Relaxed structures: MnSeO4

The amount of N in MnSeO4 was varied, by putting it in place of one O atom (2-fold site) in cells of 48 and 24 atoms. In each cell the atoms and the lattice relaxed.

MnSeO4 (Pnma), spin-polarized, not the ground state, relaxed in HSE06:
{"group": "Pnma", "cell": {"a": 9.266, "b": 7.074, "c": 5.038}, "sites": [["Mn", "4a", 0, 0, 0], ["O", "4c", 0.1211, 0.75, 0.2148], ["O", "4c", 0.1412, 0.25, 0.0403], ["O", "8d", 0.126, 0.5581, 0.6691], ["Se", "4c", 0.1802, 0.75, 0.5225]]}

MnSeO4 (Pnma), spin-polarized, not the ground state, relaxed in PBEsol:
{"group": "Pnma", "cell": {"a": 9.26, "b": 6.898, "c": 4.997}, "sites": [["Mn", "4a", 0, 0, 0], ["O", "4c", 0.1205, 0.75, 0.2057], ["O", "4c", 0.1374, 0.25, 0.0506], ["O", "8d", 0.1242, 0.55, 0.6719], ["Se", "4c", 0.1802, 0.75, 0.5226]]}

MnSeO4 (Pnma), spin-polarized, not the ground state, relaxed in r2SCAN:
{"group": "Pnma", "cell": {"a": 9.274, "b": 6.967, "c": 4.995}, "sites": [["Mn", "4a", 0, 0, 0], ["O", "4c", 0.1229, 0.75, 0.2059], ["O", "4c", 0.1393, 0.25, 0.0453], ["O", "8d", 0.1255, 0.5533, 0.6666], ["Se", "4c", 0.1808, 0.75, 0.5202]]}

N substituting for O (2-fold site) in MnSeO4 (Pnma), 3.12% N, spin-polarized, not the ground state, relaxed in HSE06:
48
Lattice="0.0264 7.0226 4.9267 -0.0551 -7.1904 5.1599 9.1562 0.0551 -0.0272" pbc="T T T"
O 3.408 0.354 0.89
O 5.701 -1.675 1.365
O 7.94 0.538 1.593
O 5.784 1.903 2.191
Se 7.458 1.907 2.318
Mn 4.569 -0.014 2.544
Mn 4.632 3.56 2.506
Se 1.648 -1.852 2.671
O 3.299 -1.805 2.741
O 1.159 -3.207 3.419
O 1.132 -0.495 3.404
O 1.229 3.814 3.366
O 3.447 1.633 3.623
O 7.97 1.85 3.879
O 8.031 -5.325 4.02
N 5.631 3.874 4.014
O 5.682 -3.118 4.135
O 5.761 -0.401 4.192
Se 6.194 5.299 4.686
O 7.874 5.313 4.673
O 7.863 -1.803 4.835
Mn 8.977 0.084 4.844
Se 6.204 -1.794 4.916
Mn 9.151 3.584 5.013
Mn 0.02 -3.607 5.122
Se 2.868 1.634 5.159
O 1.214 1.671 5.213
Se 2.907 -5.457 5.322
O 1.254 -5.394 5.414
O 3.349 0.276 5.917
O 3.34 2.987 5.921
O 3.461 -4.126 6.114
O 1.107 5.186 6.056
O 1.178 -2.048 6.207
O 5.649 -1.82 6.458
O 8.042 0.369 6.659
O 7.981 3.094 6.673
O 7.928 -3.935 6.755
Mn 4.79 3.622 7.212
O 5.858 1.708 7.286
Se 7.51 1.716 7.396
Mn 4.518 -0.036 7.593
Se 1.679 -2.041 7.757
O 3.361 -2.031 7.861
O 1.226 -0.663 8.489
O 3.452 1.587 8.71
O 5.734 -0.446 9.187
Mn 9.071 -0.099 10.005

N substituting for O (2-fold site) in MnSeO4 (Pnma), 3.12% N, spin-polarized, not the ground state, relaxed in PBEsol:
48
Lattice="0.0261 6.8623 4.9424 -0.0393 -6.9257 5.0314 9.1679 0.0429 -0.0123" pbc="T T T"
O 3.423 0.307 0.866
O 5.693 -1.653 1.409
O 7.996 0.435 1.616
O 5.773 1.776 2.144
Mn 4.637 -0.034 2.423
Se 7.482 1.817 2.359
Mn 4.601 3.42 2.534
Se 1.653 -1.755 2.625
O 3.343 -1.729 2.755
O 1.18 3.724 3.343
O 1.147 -3.129 3.388
O 1.132 -0.373 3.368
O 3.46 1.655 3.528
O 8.032 1.773 3.942
O 8.036 -5.143 4
N 5.694 3.708 4.004
O 5.7 -3.061 4.093
O 5.733 -0.3 4.091
O 7.915 -1.701 4.714
Se 6.204 5.137 4.706
O 7.929 5.207 4.68
Se 6.22 -1.688 4.852
Mn 9.154 6.899 4.932
Mn -0.017 -3.47 5.019
Mn 9.146 0.02 4.959
Mn 9.132 3.484 4.954
Se 2.91 1.671 5.106
Se 2.907 -5.217 5.168
O 1.219 1.68 5.241
O 1.217 -5.195 5.311
O 3.422 0.299 5.879
O 3.398 3.058 5.857
O 3.447 -3.857 5.965
O 1.109 5.114 5.993
O 1.112 -1.796 6.052
O 5.673 -1.681 6.426
O 7.972 -3.736 6.646
O 8.051 0.339 6.622
O 8.034 3.107 6.622
O 5.832 1.718 7.183
Mn 4.718 3.524 7.294
Se 7.521 1.721 7.355
Mn 4.567 -0.005 7.507
Se 1.665 -1.825 7.632
O 3.383 -1.832 7.776
O 1.187 -0.443 8.403
O 3.475 1.669 8.541
O 5.731 -0.301 9.093

N substituting for O (2-fold site) in MnSeO4 (Pnma), 3.12% N, spin-polarized, not the ground state, relaxed in r2SCAN:
48
Lattice="0.0198 6.9319 4.9391 -0.0458 -6.9955 5.0275 9.1883 0.0433 -0.024" pbc="T T T"
O 3.439 0.34 0.83
O 5.725 -1.673 1.401
O 7.976 0.46 1.614
O 5.802 1.83 2.165
Mn 4.639 -0.025 2.44
Se 7.492 1.836 2.351
Mn 4.628 3.482 2.527
Se 1.654 -1.763 2.599
O 3.319 -1.737 2.719
O 1.153 -3.128 3.345
O 1.128 -0.392 3.32
O 1.197 3.78 3.311
O 3.452 1.69 3.52
O 8.005 1.789 3.922
O 8.037 -5.203 3.987
N 5.662 3.773 4.037
O 5.708 -3.084 4.12
O 5.745 -0.339 4.136
O 7.899 -1.734 4.738
Se 6.208 5.205 4.714
O 7.908 5.245 4.673
Se 6.229 -1.726 4.865
Mn 9.154 0.011 4.939
Mn 9.146 3.514 4.937
Mn 9.179 6.96 4.913
Mn -0.021 -3.513 5.001
Se 2.893 1.693 5.079
Se 2.921 -5.257 5.158
O 1.225 1.694 5.185
O 1.254 -5.234 5.287
O 3.396 0.325 5.832
O 3.357 3.065 5.833
O 3.461 -3.915 5.959
O 1.148 -1.821 6.043
O 1.121 5.174 5.974
O 5.692 -1.729 6.43
O 8.059 0.354 6.642
O 8.039 3.106 6.635
O 7.981 -3.796 6.658
O 5.866 1.728 7.193
Mn 4.711 3.549 7.282
Se 7.53 1.729 7.352
Mn 4.56 0.01 7.486
Se 1.675 -1.852 7.611
O 3.369 -1.865 7.743
O 1.218 -0.473 8.363
O 3.469 1.724 8.541
O 5.738 -0.324 9.102

N substituting for O (2-fold site) in MnSeO4 (Pnma), 6.25% N, spin-polarized, not the ground state, relaxed in HSE06:
24
Lattice="0.0261 0.0717 -5.0133 -0.0568 -7.0593 0.0996 -9.0955 -0.0764 0.049" pbc="T T T"
Mn -0.026 -3.417 -4.957
Se -6.204 -5.32 -4.737
O -7.855 -5.274 -4.645
O -5.758 -6.699 -4.006
O -5.684 -3.987 -3.932
O -7.947 -1.847 -3.842
O -3.457 -1.729 -3.615
O -1.211 -6.541 -3.256
O -1.157 -3.818 -3.241
O -3.365 -5.168 -2.725
Se -1.696 -5.169 -2.537
Mn -4.476 -3.469 -2.466
Mn -4.475 -0.017 -2.517
Se -7.409 -1.883 -2.297
O -5.734 -1.885 -2.211
O -7.907 -3.231 -1.55
O -7.864 -0.517 -1.545
O -5.689 -5.36 -1.261
O -1.193 -5.23 -0.975
N -3.499 -3.201 -0.943
O -3.388 -0.335 -0.825
Se -2.985 -1.8 -0.194
O -1.303 -1.755 -0.197
Mn -0.138 -7.037 0.049

N substituting for O (2-fold site) in MnSeO4 (Pnma), 6.25% N, spin-polarized, not the ground state, relaxed in PBEsol:
24
Lattice="0.0064 0.0564 -4.9707 -0.061 -6.876 0.0792 -9.1007 -0.0805 0.0122" pbc="T T T"
Mn -0.056 -3.341 -4.916
Se -6.236 -5.207 -4.747
O -7.923 -5.175 -4.598
O -5.757 -6.598 -3.992
O -5.715 -3.833 -3.961
O -7.998 -1.797 -3.882
O -3.467 -1.65 -3.575
O -1.198 -6.435 -3.242
O -1.174 -3.675 -3.244
O -3.425 -5.092 -2.783
Se -1.717 -5.047 -2.514
Mn -4.51 -3.422 -2.467
Mn -4.48 -0.048 -2.527
Se -7.435 -1.834 -2.309
O -5.716 -1.823 -2.168
O -7.942 -3.208 -1.555
O -7.908 -0.451 -1.539
O -5.711 -5.257 -1.347
N -3.475 -3.174 -0.968
O -1.174 -5.102 -0.926
O -3.391 -0.261 -0.887
O -1.252 -1.684 -0.25
Se -2.978 -1.752 -0.23
Mn -0.127 -6.853 0.062

N substituting for O (2-fold site) in MnSeO4 (Pnma), 6.25% N, spin-polarized, not the ground state, relaxed in r2SCAN:
24
Lattice="0.02 0.0471 -4.9677 -0.0484 -6.9501 0.0656 -9.1165 -0.0643 0.0372" pbc="T T T"
Se -6.223 -5.245 -4.746
O -7.889 -5.215 -4.621
O -5.757 -6.635 -4.02
O -5.712 -3.893 -3.946
O -7.968 -1.798 -3.872
O -3.448 -1.701 -3.548
O -1.2 -6.502 -3.239
O -1.158 -3.755 -3.227
O -3.382 -5.132 -2.752
Se -1.699 -5.121 -2.524
Mn -4.499 -3.443 -2.45
Mn -4.478 -0.036 -2.511
Se -7.43 -1.833 -2.31
O -5.741 -1.833 -2.183
O -7.937 -3.197 -1.573
O -7.899 -0.457 -1.56
O -5.709 -5.261 -1.332
O -1.191 -5.171 -0.948
N -3.499 -3.191 -0.917
O -3.397 -0.293 -0.826
Se -2.984 -1.773 -0.195
O -1.282 -1.718 -0.223
Mn -0.102 -6.945 0.046
Mn -0.061 -3.443 0.03
